Relaxed structures: ZrTiH2

One point defect at a time was put into ZrTiH2: H vacancy; Zr vacancy; H interstitial. The perfect cell has 32 atoms. Its lattice was held, and the atoms relaxed.

A neutral H vacancy in ZrTiH2 (Pmmm), 32-atom cell, relaxed in PBEsol (VASP):
{"group": "Fmm2", "cell": {"a": 12.105, "b": 12.418, "c": 9.537}, "sites": [["H", "4a", 0, 0, 0.1126], ["H", "4a", 0, 0, 0.3833], ["H", "4a", 0, 0, 0.618], ["H", "8b", 0.25, 0.25, 0.1149], ["H", "8b", 0.25, 0.25, 0.3851], ["H", "8c", 0, 0.2461, 0.6163], ["H", "8c", 0, 0.2475, 0.386], ["H", "8d", 0.2483, 0, 0.1131], ["H", "8d", 0.2487, 0, 0.3848], ["Ti", "8d", 0.1216, 0, 0.9919], ["Ti", "8d", 0.1242, 0, 0.5001], ["Ti", "16e", 0.1245, 0.2486, 0.4998], ["Zr", "8c", 0, 0.1221, 0.7608], ["Zr", "8c", 0, 0.1255, 0.2476], ["Zr", "16e", 0.25, 0.1246, 0.7501]]}

A neutral H interstitial in ZrTiH2 (Pmmm), 32-atom cell, relaxed in PBEsol (VASP):
{"group": "Fmm2", "cell": {"a": 12.105, "b": 12.418, "c": 9.537}, "sites": [["H", "4a", 0, 0, 0.6094], ["H", "16e", 0.1245, 0.1247, 0.1151], ["H", "16e", 0.125, 0.1248, 0.3861], ["H", "16e", 0.1252, 0.1253, 0.8853], ["H", "16e", 0.1256, 0.1257, 0.6156], ["Ti", "8c", 0, 0.1253, 0.9994], ["Ti", "8c", 0, 0.1291, 0.5], ["Ti", "16e", 0.2495, 0.1256, 0.0002], ["Zr", "8d", 0.1242, 0, 0.2508], ["Zr", "8d", 0.128, 0, 0.7515], ["Zr", "16e", 0.1252, 0.2495, 0.2508]]}
